Computed properties of Be2LaYO5 (Cc)

The starting structure is that of Be2La2O5 (C2/c), with half of the La replaced by Y in one ordered arrangement.

How was it computed?
We optimised the atoms and lattice with plane-wave PBEsol in Quantum ESPRESSO, keeping the symmetry. We then ran the hybrid HSEsol (VASP) on the result. For comparison we relaxed it with the machine-learned potential SevenNet-l3i5.

Computing times, on virtual CPUs of a shared server
Method | k-points | One run
PBEsol (Quantum ESPRESSO) | 5×5×3 | 2.6 min on 6 CPUs
revTPSS (VASP) | 5×5×3 | not given
HSEsol (VASP) | 3×3×2 | not given
SevenNet-l3i5 | n/a | 1.6 s on 1 CPU
One run is the wall time to compute the 18-atom cell from scratch, at fixed geometry with those k-points, plus any analysis of its bands, orbitals and charges, which differs between methods.

Where are the atoms?
The crystal is monoclinic (Cc). Its primitive cell in POSCAR format:
Be2LaYO5
1.0
3.7011 -3.5961 0.0269
3.7011 3.5961 0.0269
-0.0837 0 7.2419
Be O Y La
4 10 2 2
Direct
0.2408 0.7034 0.5288
0.3222 0.7388 0.971
0.7034 0.2408 0.0288
0.7388 0.3222 0.471
0.2649 0.7816 0.7492
0.7816 0.2649 0.2492
0.4684 0.4988 0.4739
0.4988 0.4684 0.9739
0.0706 0.7 0.0933
0.2181 0.9726 0.4148
0.9726 0.2181 0.9148
0.7 0.0706 0.5933
0.9811 0.5107 0.5299
0.5107 0.9811 0.0299
0.2072 0.2743 0.179
0.2743 0.2072 0.679
0.738 0.8084 0.31
0.8084 0.738 0.81

What does the calculation predict?
Property | Method and value
Band gap (eV) | PBEsol gives 4.47, HSEsol gives 6.17
Formation energy (eV/atom) | PBEsol gives −3.198, SevenNet-l3i5 gives −3.112
Volume per atom (Å³) | PBEsol gives 10.71, SevenNet-l3i5 gives 11.07
Bulk modulus (GPa) | SevenNet-l3i5 gives 137

In PBEsol the gap is nearly direct; the valence edge is mainly O p; the conduction edge is mainly Y d, La d and La f.

What is known of its stability?
At 0 K, SevenNet-l3i5 finds no imaginary vibration in a supercell of 72 atoms.